Relaxed structures: Ag2In2TeSe3

In Ag2In2TeSe3, every In atom was replaced by Sc or Ga. Each began in the structure of Ag2In2TeSe3, and the atoms and the lattice relaxed within its symmetry.

Ag2In2TeSe3 (Fmm2), relaxed in PBE (VASP):
{"group": "Fmm2", "cell": {"a": 8.642, "b": 8.8, "c": 12.772}, "sites": [["Ag", "8d", 0.2365, 0, 0.7446], ["In", "8c", 0, 0.2426, 0.0037], ["Se", "4a", 0, 0, 0.8799], ["Se", "8b", 0.25, 0.25, 0.1267], ["Te", "4a", 0, 0, 0.37]]}

Ag2In2TeSe3 (Fmm2), relaxed in r2SCAN (our DFT code):
{"group": "Fmm2", "cell": {"a": 8.507, "b": 8.677, "c": 12.754}, "sites": [["Ag", "8d", 0.2336, 0, 0.7443], ["In", "8c", 0, 0.2433, 0.0038], ["Se", "4a", 0, 0, 0.8825], ["Se", "8b", 0.25, 0.25, 0.1254], ["Te", "4a", 0, 0, 0.3706]]}

Ag2Sc2TeSe3 (Fmm2), relaxed in PBE (VASP):
{"group": "Fmm2", "cell": {"a": 8.778, "b": 8.847, "c": 12.187}, "sites": [["Ag", "8d", 0.2396, 0, 0.744], ["Sc", "8c", 0, 0.2379, 0.0066], ["Se", "4a", 0, 0, 0.8826], ["Se", "8b", 0.25, 0.25, 0.1198], ["Te", "4a", 0, 0, 0.3767]]}

Ag2Sc2TeSe3 (Fmm2), relaxed in r2SCAN (our DFT code):
{"group": "Fmm2", "cell": {"a": 8.713, "b": 8.795, "c": 12.133}, "sites": [["Ag", "8d", 0.237, 0, 0.7438], ["Sc", "8c", 0, 0.239, 0.0065], ["Se", "4a", 0, 0, 0.8839], ["Se", "8b", 0.25, 0.25, 0.12], ["Te", "4a", 0, 0, 0.3753]]}

Ag2Ga2TeSe3 (Fmm2), relaxed in PBE (VASP):
{"group": "Fmm2", "cell": {"a": 8.143, "b": 8.344, "c": 12.782}, "sites": [["Ag", "8d", 0.2332, 0, 0.7443], ["Ga", "8c", 0, 0.2423, 0.0035], ["Se", "4a", 0, 0, 0.8917], ["Se", "8b", 0.25, 0.25, 0.1167], ["Te", "4a", 0, 0, 0.3792]]}

Ag2Sc2TeSe3 (Fmm2), held on the lattice of Ag2In2TeSe3, relaxed in PBEsol (our DFT code):
{"group": "Fmm2", "cell": {"a": 8.492, "b": 8.65, "c": 12.457}, "sites": [["Ag", "8d", 0.2377, 0, 0.7432], ["Sc", "8c", 0, 0.2382, 0.0058], ["Se", "4a", 0, 0, 0.8819], ["Se", "8b", 0.25, 0.25, 0.1224], ["Te", "4a", 0, 0, 0.3752]]}

Ag2Sc2TeSe3 (Fmm2), held on the lattice of Ag2In2TeSe3, relaxed in PBE (VASP):
{"group": "Fmm2", "cell": {"a": 8.642, "b": 8.801, "c": 12.772}, "sites": [["Ag", "8d", 0.2396, 0, 0.744], ["Sc", "8c", 0, 0.2383, 0.0055], ["Se", "4a", 0, 0, 0.8846], ["Se", "8b", 0.25, 0.25, 0.1196], ["Te", "4a", 0, 0, 0.3773]]}

Ag2Sc2TeSe3 (Fmm2), held on the lattice of Ag2In2TeSe3, relaxed in r2SCAN (our DFT code):
{"group": "Fmm2", "cell": {"a": 8.507, "b": 8.677, "c": 12.754}, "sites": [["Ag", "8d", 0.2353, 0, 0.7437], ["Sc", "8c", 0, 0.2397, 0.0054], ["Se", "4a", 0, 0, 0.8857], ["Se", "8b", 0.25, 0.25, 0.1203], ["Te", "4a", 0, 0, 0.3754]]}
